Tetragonal SnGe4Si from first principles

The starting structure is that of Ge (Fd-3m), with 1/6 of the Ge replaced by Sn and 1/6 of the Ge replaced by Si in one ordered arrangement.

VASP relaxed the cell in r2SCAN, with PBE PAW potentials (Si, Ge_d, Sn_d), a 520 eV cutoff, Gaussian smearing of 0.1 eV. That geometry also served for LAK (VASP). A copy was also relaxed with PBEsol (GPAW) and the machine-learned potential PET-OMAD-S.

Computing times, on virtual CPUs of a shared server
Method | k-points | One run
r2SCAN (VASP) | 9×9×9 | not given
r2SCAN (GPAW) | 9×9×9 | 7.2 min on 8 CPUs
PBEsol (GPAW) | 9×9×9 | 2.7 min on 4 CPUs
LAK (VASP) | 9×9×9 | not given
PET-OMAD-S | n/a | under 1 s on 1 CPU
One run is the wall time to compute the 6-atom cell from scratch, at fixed geometry with those k-points, plus any analysis of its bands, orbitals and charges, which differs between methods.

{"space_group": "I-4m2 (No. 119)", "abc_angstrom": [4.084, 4.084, 17.399], "angles": [90, 90, 90], "sites": [["Si", "2b", 0, 0, 0.5], ["Ge", "4e", 0, 0, 0.1575], ["Ge", "4f", 0.5, 0, 0.0771], ["Sn", "2c", 0, 0.5, 0.25]]}

Si has 4 Ge at 2.44 Å; Sn has 4 Ge at 2.60 Å.

Property | Method and value
Band gap (eV) | r2SCAN gives 0.17, PBEsol gives 0.00, LAK gives 0.56
Formation energy (eV/atom) | r2SCAN gives 0.055, PBEsol gives 0.049, PET-OMAD-S gives 0.045
Volume per atom (Å³) | r2SCAN gives 24.18, PBEsol gives 24.18, PET-OMAD-S gives 24.04
Bulk modulus (GPa) | PET-OMAD-S gives 61
Harmonic-mean electron mass (m_e) | LAK gives 0.050
Harmonic-mean hole mass (m_e) | LAK gives 0.09

The r2SCAN gap is so narrow that the bands may be crossed or inverted.

At 0 K, PET-OMAD-S finds no imaginary vibration in a supercell of 24 atoms. In r2SCAN it is unstable against its elements.